Relaxed structures: GeSi2

Films of GeSi2 with (11-20) faces were cut to different thicknesses. Hydrogen caps every broken bond. Indices refer to the conventional cell of the ordered crystal (P3m1). On the cubic axes of the simpler crystal in which Si and Ge aren't told apart, (11-20) is of the type {110}. The in-plane lattice was held at the bulk's, and all atoms relaxed.

The (11-20) surface of GeSi2 (P3m1), 3.9 Å film, hydrogen-capped, relaxed in PBE (GPAW):
24
Lattice="9.6367 0 0 0 6.8191 0 0 0 17.508" pbc="T T F"
H 7.542 0.446 6.548
H 1.34 1.871 6.51
H 7.708 4.169 6.53
H 4.299 2.739 6.583
H 1.141 4.964 6.57
H 4.524 6.342 6.577
Ge 0.813 1.126 7.782
Si 8.045 1.156 7.776
Si 4.796 3.434 7.822
Ge 7.206 3.407 7.802
Si 1.648 5.689 7.788
Si 4.002 5.655 7.812
Si 4.796 0.024 9.686
Si 4.002 2.246 9.696
Si 1.648 2.28 9.72
Ge 0.813 4.536 9.726
Si 8.045 4.566 9.732
Ge 7.206 6.817 9.706
H 1.141 1.555 10.938
H 4.524 2.933 10.931
H 4.299 6.148 10.925
H 7.708 0.759 10.978
H 7.542 3.856 10.96
H 1.34 5.28 10.998

The (11-20) surface of GeSi2 (P3m1), 5.9 Å film, hydrogen-capped, relaxed in PBE (GPAW):
30
Lattice="9.6367 0 0 0 6.8191 0 0 0 19.4729" pbc="T T F"
H 1.331 1.882 6.508
H 7.693 4.158 6.509
H 7.537 0.428 6.552
H 4.277 2.748 6.595
H 1.165 4.966 6.554
H 4.548 6.345 6.597
Ge 0.811 1.127 7.778
Si 8.039 1.148 7.776
Si 4.788 3.431 7.837
Ge 7.2 3.402 7.79
Si 1.658 5.692 7.779
Si 4.012 5.665 7.83
Si 4.788 0.012 9.736
Ge 7.22 0.006 9.736
Si 1.637 2.272 9.736
Si 4.003 2.26 9.736
Ge 0.825 4.552 9.736
Si 8.039 4.55 9.736
Si 4.788 3.431 11.635
Si 4.012 5.665 11.643
Ge 0.811 1.127 11.694
Si 8.039 1.148 11.697
Ge 7.2 3.402 11.683
Si 1.658 5.692 11.694
H 7.537 0.428 12.92
H 4.277 2.748 12.877
H 1.165 4.966 12.919
H 4.548 6.345 12.876
H 1.331 1.882 12.965
H 7.693 4.158 12.964

The (11-20) surface of GeSi2 (P3m1), 7.9 Å film, hydrogen-capped, relaxed in PBE (GPAW):
36
Lattice="9.6367 0 0 0 6.8191 0 0 0 21.4378" pbc="T T F"
H 7.54 0.426 6.543
H 1.329 1.883 6.499
H 7.685 4.159 6.502
H 1.174 4.966 6.546
H 4.262 2.746 6.61
H 4.56 6.348 6.613
Ge 0.812 1.127 7.771
Si 8.039 1.147 7.768
Si 4.786 3.43 7.847
Ge 7.197 3.399 7.782
Si 1.66 5.694 7.772
Si 4.013 5.666 7.841
Ge 7.218 0.005 9.733
Si 1.64 2.272 9.731
Si 8.036 4.547 9.73
Ge 0.822 4.551 9.729
Si 4.783 0.008 9.756
Si 4.008 2.265 9.754
Ge 0.822 1.142 11.708
Si 8.036 1.137 11.708
Si 4.783 3.417 11.682
Ge 7.218 3.415 11.705
Si 1.64 5.681 11.707
Si 4.008 5.675 11.684
Si 4.786 0.021 13.591
Si 4.013 2.256 13.596
Si 1.66 2.284 13.666
Ge 0.812 4.536 13.667
Si 8.039 4.556 13.67
Ge 7.197 6.808 13.656
H 4.56 2.939 14.825
H 4.262 6.156 14.828
H 7.685 0.75 14.936
H 1.174 1.556 14.892
H 7.54 3.835 14.895
H 1.329 5.292 14.939
